Crystal record: Pb4TeSO10 (Cm)

Pb4TeSO10 was derived from Pb2SO5 (C2/m) by replacing 50% of the S by Te in an ordered pattern.

Our DFT code relaxed the cell in r2SCAN, with our DFT code's soft PAW datasets, plane waves to 500 eV, Gaussian smearing of 0.02 eV. That geometry also served for G0W0@PBE (VASP).

Computing times, on virtual CPUs of a shared Intel Xeon server
Method | k-points | One run
r2SCAN (our DFT code) | 5×5×4 | 3.4 min on 4 CPUs
r2SCAN+rVV10 (VASP) | 5×5×4 | not given
HSE06 (VASP) | 3×3×2 | not given
G0W0@PBE (VASP) | 2×2×2 | not given
evGW0@r2SCAN (VASP) | 2×2×2 | not given
One run is the wall time to compute the 16-atom cell from scratch, at fixed geometry with those k-points, plus any analysis of its bands, orbitals and charges, which differs between methods. Semilocal runs correct the energies, forces and stresses of HSE06 (VASP) for a coarse k-mesh, and a single run's time leaves them out.

The G0W0@PBE gap is rough, as its basis and k-mesh aren't fully converged. Spin-orbit coupling is left out of the properties listed below, though the crystal holds Pb and Te. The formation energy's elemental references include the S8 molecule.

The crystal is monoclinic, Cm (No. 8), with a = 14.108 Å, b = 5.778 Å, c = 7.266 Å, β = 114.8°. Its sites are O 4b (0.4983, 0.247, 0.002), 2a (0.6978, 0, 0.289), 2a (0.2798, 0, 0.688), 4b (0.1488, 0.209, 0.759), 4b (0.3590, 0.249, 0.217), 2a (0.9155, 0, 0.615), 2a (0.0988, 0, 0.440); Te 2a (0.8355, 0, 0.343); S 2a (0.1687, 0, 0.660); Pb 2a (0.5194, 0, 0.272), 2a (0.4808, 0, 0.749), 2a (0.1373, 0, 0.102), 2a (0.8544, 0, 0.887).

At 0 K, r2SCAN finds no imaginary vibration at the zone centre, though PBEsol in our DFT code finds a vibration that is very soft or unstable. Its r2SCAN energy of mixing from Pb2SO5 and Pb2TeO5 in the C2/m structure is +13 meV/atom.

Property | r2SCAN | G0W0@PBE
Band gap (eV) | 2.11 | 3.64
Formation energy (eV/atom) | −1.319 | n/a
Volume per atom (Å³) | 16.81 | n/a
Harmonic-mean electron mass (m_e) | 0.566 | n/a

In r2SCAN the gap is indirect; the valence edge is mainly O p and Pb s. The self-consistent evGW0@r2SCAN in the program VASP gives a band gap of 4.17 eV. AK13 in the program VASP disagrees on the harmonic-mean electron mass, giving 0.734 m_e.